Relaxed structures: Ge2Bi2Te5

In Ge2Bi2Te5, every Ge atom was replaced by Sn or Pb. Each began in the structure of Ge2Bi2Te5, and the atoms and the lattice relaxed within its symmetry.

Sn2Bi2Te5 (Cm), held on the lattice of Ge2Bi2Te5, relaxed in PBEsol:
{"group": "Cm", "cell": {"a": 13.551, "b": 6.098, "c": 9.566, "beta": 134.48}, "sites": [["Bi", "2a", 0.1807, 0.5, 0.7842], ["Bi", "2a", 0.2998, 0, 0.183], ["Sn", "2a", 0.0169, 0.5, 0.0146], ["Sn", "2a", 0.4044, 0.5, 0.6247], ["Te", "2a", 0.0031, 0, 0.018], ["Te", "2a", 0.1014, 0.5, 0.3982], ["Te", "2a", 0.1953, 0, 0.7779], ["Te", "2a", 0.3148, 0.5, 0.2115], ["Te", "2a", 0.3837, 0, 0.5879]]}
